Relaxed structures: Nb3Ge

The amount of Ir in Nb3Ge was varied, by putting it in place of one Ge atom in cells of 64, 32 and 16 atoms. In each cell the atoms and the lattice relaxed.

Ir substituting for Ge in Nb3Ge (Pm-3n), 6.25% Ir, relaxed in r2SCAN:
{"group": "Pm-3", "cell": {"a": 10.289}, "sites": [["Ge", "1b", 0.5, 0.5, 0.5], ["Ge", "3c", 0, 0.5, 0.5], ["Ge", "3d", 0, 0, 0.5], ["Ge", "8i", 0.251, 0.251, 0.251], ["Ir", "1a", 0, 0, 0], ["Nb", "12j", 0, 0.246, 0.3727], ["Nb", "12j", 0, 0.2511, 0.1221], ["Nb", "12k", 0.1252, 0.5, 0.2493], ["Nb", "12k", 0.2493, 0.3727, 0.5]]}

Ir substituting for Ge in Nb3Ge (Pm-3n), 6.25% Ir, relaxed in PBEsol:
{"group": "Pm-3", "cell": {"a": 10.207}, "sites": [["Ge", "1b", 0.5, 0.5, 0.5], ["Ge", "3c", 0, 0.5, 0.5], ["Ge", "3d", 0, 0, 0.5], ["Ge", "8i", 0.2511, 0.2511, 0.2511], ["Ir", "1a", 0, 0, 0], ["Nb", "12j", 0, 0.2465, 0.3732], ["Nb", "12j", 0, 0.2507, 0.1226], ["Nb", "12k", 0.1249, 0.5, 0.2497], ["Nb", "12k", 0.2495, 0.3734, 0.5]]}

Ir substituting for Ge in Nb3Ge (Pm-3n), 6.25% Ir, relaxed in HSE06:
{"group": "Pm-3", "cell": {"a": 10.254}, "sites": [["Ge", "1b", 0.5, 0.5, 0.5], ["Ge", "3c", 0, 0.5, 0.5], ["Ge", "3d", 0, 0, 0.5], ["Ge", "8i", 0.2512, 0.2512, 0.2512], ["Ir", "1a", 0, 0, 0], ["Nb", "12j", 0, 0.2449, 0.3726], ["Nb", "12j", 0, 0.2515, 0.1209], ["Nb", "12k", 0.1247, 0.5, 0.2491], ["Nb", "12k", 0.2491, 0.3726, 0.5]]}

Ir substituting for Ge in Nb3Ge (Pm-3n), 12.5% Ir, relaxed in r2SCAN:
{"group": "Im-3", "cell": {"a": 10.29}, "sites": [["Ge", "6b", 0, 0, 0.5], ["Ge", "8c", 0.25, 0.25, 0.25], ["Ir", "2a", 0, 0, 0], ["Nb", "24g", 0, 0.1233, 0.2515], ["Nb", "24g", 0, 0.374, 0.2469]]}

Ir substituting for Ge in Nb3Ge (Pm-3n), 12.5% Ir, relaxed in PBEsol:
{"group": "Im-3", "cell": {"a": 10.208}, "sites": [["Ge", "6b", 0, 0, 0.5], ["Ge", "8c", 0.25, 0.25, 0.25], ["Ir", "2a", 0, 0, 0], ["Nb", "24g", 0, 0.1237, 0.2509], ["Nb", "24g", 0, 0.3739, 0.2472]]}

Ir substituting for Ge in Nb3Ge (Pm-3n), 12.5% Ir, relaxed in HSE06:
{"group": "Im-3", "cell": {"a": 10.252}, "sites": [["Ge", "6b", 0, 0, 0.5], ["Ge", "8c", 0.25, 0.25, 0.25], ["Ir", "2a", 0, 0, 0], ["Nb", "24g", 0, 0.1227, 0.2522], ["Nb", "24g", 0, 0.3738, 0.2459]]}

Ir substituting for Ge in Nb3Ge (Pm-3n), 25% Ir, relaxed in r2SCAN:
{"group": "Fm-3", "cell": {"a": 10.287}, "sites": [["Ge", "4b", 0, 0, 0.5], ["Ge", "8c", 0.25, 0.25, 0.25], ["Ir", "4a", 0, 0, 0], ["Nb", "48h", 0, 0.1248, 0.2526]]}

Ir substituting for Ge in Nb3Ge (Pm-3n), 25% Ir, relaxed in PBEsol:
{"group": "Fm-3", "cell": {"a": 10.207}, "sites": [["Ge", "4b", 0, 0, 0.5], ["Ge", "8c", 0.25, 0.25, 0.25], ["Ir", "4a", 0, 0, 0], ["Nb", "48h", 0, 0.125, 0.252]]}

Ir substituting for Ge in Nb3Ge (Pm-3n), 25% Ir, relaxed in HSE06:
{"group": "Fm-3", "cell": {"a": 10.249}, "sites": [["Ge", "4b", 0, 0, 0.5], ["Ge", "8c", 0.25, 0.25, 0.25], ["Ir", "4a", 0, 0, 0], ["Nb", "48h", 0, 0.1247, 0.2532]]}
